Relaxed structures: MgGe2I6

In MgGe2I6, every Mg atom was replaced by Mn or Cd. Each began in the structure of MgGe2I6, and the atoms and the lattice relaxed within its symmetry.

MgGe2I6 (C2/m), relaxed in LDA (GPAW):
{"group": "C2/m", "cell": {"a": 17.933, "b": 4.122, "c": 8.253, "beta": 103.09}, "sites": [["Ge", "4i", 0.167, 0.5, 0.3341], ["I", "4i", 0.0017, 0.5, 0.7554], ["I", "4i", 0.1642, 0, 0.5882], ["I", "4i", 0.165, 0, 0.0775], ["Mg", "2a", 0, 0, 0]]}

MgGe2I6 (C2/m), relaxed in SCAN+rVV10 (VASP):
{"group": "C2/m", "cell": {"a": 18.44, "b": 4.204, "c": 8.487, "beta": 103.86}, "sites": [["Ge", "4i", 0.1665, 0.5, 0.3359], ["I", "4i", 0.0006, 0.5, 0.7589], ["I", "4i", 0.163, 0, 0.0815], ["I", "4i", 0.1658, 0, 0.5866], ["Mg", "2a", 0, 0, 0]]}

MgGe2I6 (C2/m), relaxed in vdW-DF-C09 (SIESTA):
{"group": "C2/m", "cell": {"a": 18.068, "b": 4.149, "c": 8.309, "beta": 103.15}, "sites": [["Ge", "4i", 0.1675, 0.5, 0.3342], ["I", "4i", 0.0027, 0.5, 0.7516], ["I", "4i", 0.1621, 0, 0.5922], ["I", "4i", 0.1667, 0, 0.0734], ["Mg", "2a", 0, 0, 0]]}

MnGe2I6 (C2/m), spin-polarized, relaxed in rVV10 (our DFT code):
{"group": "C2/m", "cell": {"a": 18.345, "b": 4.239, "c": 8.467, "beta": 102.47}, "sites": [["Ge", "4i", 0.1665, 0.5, 0.3334], ["I", "4i", 0.0023, 0.5, 0.7595], ["I", "4i", 0.1625, 0, 0.5894], ["I", "4i", 0.1634, 0, 0.0736], ["Mn", "2a", 0, 0, 0]]}

MnGe2I6 (C2/m), spin-polarized, relaxed in SCAN+rVV10 (VASP):
{"group": "C2/m", "cell": {"a": 18.348, "b": 4.19, "c": 8.486, "beta": 103.81}, "sites": [["Ge", "4i", 0.1664, 0.5, 0.336], ["I", "4i", 0.0009, 0.5, 0.7608], ["I", "4i", 0.1628, 0, 0.0814], ["I", "4i", 0.1651, 0, 0.5867], ["Mn", "2a", 0, 0, 0]]}

CdGe2I6 (C2/m), relaxed in rVV10 (our DFT code):
{"group": "C2/m", "cell": {"a": 18.493, "b": 4.3, "c": 8.495, "beta": 102.34}, "sites": [["Cd", "2a", 0, 0, 0], ["Ge", "4i", 0.1678, 0.5, 0.3341], ["I", "4i", 0.002, 0.5, 0.7478], ["I", "4i", 0.1637, 0, 0.5885], ["I", "4i", 0.1691, 0, 0.0794]]}

CdGe2I6 (C2/m), relaxed in LDA (GPAW):
{"group": "C2/m", "cell": {"a": 17.929, "b": 4.154, "c": 8.26, "beta": 103.0}, "sites": [["Cd", "2a", 0, 0, 0], ["Ge", "4i", 0.1678, 0.5, 0.3342], ["I", "4i", 0.0018, 0.5, 0.7494], ["I", "4i", 0.164, 0, 0.5868], ["I", "4i", 0.1689, 0, 0.0809]]}

CdGe2I6 (C2/m), relaxed in SCAN+rVV10 (VASP):
{"group": "C2/m", "cell": {"a": 18.537, "b": 4.241, "c": 8.504, "beta": 103.77}, "sites": [["Cd", "2a", 0, 0, 0], ["Ge", "4i", 0.1683, 0.5, 0.3363], ["I", "4i", 0.0002, 0.5, 0.2489], ["I", "4i", 0.1661, 0, 0.5854], ["I", "4i", 0.167, 0, 0.0851]]}

CdGe2I6 (C2/m), relaxed in vdW-DF-C09 (SIESTA):
{"group": "C2/m", "cell": {"a": 18.024, "b": 4.171, "c": 8.3, "beta": 103.29}, "sites": [["Cd", "2a", 0, 0, 0], ["Ge", "4i", 0.1677, 0.5, 0.3341], ["I", "4i", 0.0035, 0.5, 0.7466], ["I", "4i", 0.1618, 0, 0.5912], ["I", "4i", 0.1701, 0, 0.076]]}

MnGe2I6 (C2/m), held on the lattice of MgGe2I6, spin-polarized, relaxed in r2SCAN+rVV10 (our DFT code):
{"group": "C2/m", "cell": {"a": 18.398, "b": 4.198, "c": 8.467, "beta": 103.64}, "sites": [["Ge", "4i", 0.1665, 0.5, 0.334], ["I", "4i", 0.0002, 0.5, 0.7602], ["I", "4i", 0.1624, 0, 0.0792], ["I", "4i", 0.1651, 0, 0.5854], ["Mn", "2a", 0, 0, 0]]}

MnGe2I6 (C2/m), held on the lattice of MgGe2I6, spin-polarized, relaxed in rVV10 (our DFT code):
{"group": "C2/m", "cell": {"a": 18.439, "b": 4.257, "c": 8.485, "beta": 102.53}, "sites": [["Ge", "4i", 0.1663, 0.5, 0.3335], ["I", "4i", 0.0019, 0.5, 0.7599], ["I", "4i", 0.1628, 0, 0.074], ["I", "4i", 0.1631, 0, 0.5891], ["Mn", "2a", 0, 0, 0]]}

MnGe2I6 (C2/m), held on the lattice of MgGe2I6, spin-polarized, relaxed in SCAN+rVV10 (VASP):
{"group": "C2/m", "cell": {"a": 18.444, "b": 4.205, "c": 8.482, "beta": 103.85}, "sites": [["Ge", "4i", 0.1662, 0.5, 0.336], ["I", "4i", 0.0004, 0.5, 0.7606], ["I", "4i", 0.1621, 0, 0.0811], ["I", "4i", 0.1657, 0, 0.5867], ["Mn", "2a", 0, 0, 0]]}
